Relaxed structures: ScAl3

Hydrostatic pressure was applied to ScAl3. The atoms and the lattice relaxed at each pressure.

ScAl3 (Pm-3m), relaxed in PBE+D2 (Quantum ESPRESSO):
{"group": "Pm-3m", "cell": {"a": 4.099}, "sites": [["Al", "3c", 0, 0.5, 0.5], ["Sc", "1a", 0, 0, 0]]}

ScAl3 (Pm-3m), at 2.5 GPa, relaxed in PBEsol (our DFT code):
{"group": "Pm-3m", "cell": {"a": 4.037}, "sites": [["Al", "3c", 0, 0.5, 0.5], ["Sc", "1a", 0, 0, 0]]}

ScAl3 (Pm-3m), at 2.5 GPa, relaxed in PBE+D2 (Quantum ESPRESSO):
{"group": "Pm-3m", "cell": {"a": 4.055}, "sites": [["Al", "3c", 0, 0.5, 0.5], ["Sc", "1a", 0, 0, 0]]}

ScAl3 (Pm-3m), at 2.5 GPa, relaxed in r2SCAN (our DFT code):
{"group": "Pm-3m", "cell": {"a": 4.052}, "sites": [["Al", "3c", 0, 0.5, 0.5], ["Sc", "1a", 0, 0, 0]]}

ScAl3 (Pm-3m), at 2.5 GPa, relaxed in LDA (CP2K):
{"group": "Pm-3m", "cell": {"a": 3.988}, "sites": [["Al", "3c", 0, 0.5, 0.5], ["Sc", "1a", 0, 0, 0]]}

ScAl3 (Pm-3m), at 5 GPa, relaxed in PBE+D2 (Quantum ESPRESSO):
{"group": "Pm-3m", "cell": {"a": 4.018}, "sites": [["Al", "3c", 0, 0.5, 0.5], ["Sc", "1a", 0, 0, 0]]}

ScAl3 (Pm-3m), at 5 GPa, relaxed in r2SCAN (our DFT code):
{"group": "Pm-3m", "cell": {"a": 4.021}, "sites": [["Al", "3c", 0, 0.5, 0.5], ["Sc", "1a", 0, 0, 0]]}

ScAl3 (Pm-3m), at 5 GPa, relaxed in LDA (CP2K):
{"group": "Pm-3m", "cell": {"a": 3.958}, "sites": [["Al", "3c", 0, 0.5, 0.5], ["Sc", "1a", 0, 0, 0]]}

ScAl3 (Pm-3m), at 10 GPa, relaxed in PBE+D2 (Quantum ESPRESSO):
{"group": "Pm-3m", "cell": {"a": 3.954}, "sites": [["Al", "3c", 0, 0.5, 0.5], ["Sc", "1a", 0, 0, 0]]}

ScAl3 (Pm-3m), at 10 GPa, relaxed in r2SCAN (our DFT code):
{"group": "Pm-3m", "cell": {"a": 3.967}, "sites": [["Al", "3c", 0, 0.5, 0.5], ["Sc", "1a", 0, 0, 0]]}

ScAl3 (Pm-3m), at 10 GPa, relaxed in LDA (CP2K):
{"group": "Pm-3m", "cell": {"a": 3.905}, "sites": [["Al", "3c", 0, 0.5, 0.5], ["Sc", "1a", 0, 0, 0]]}
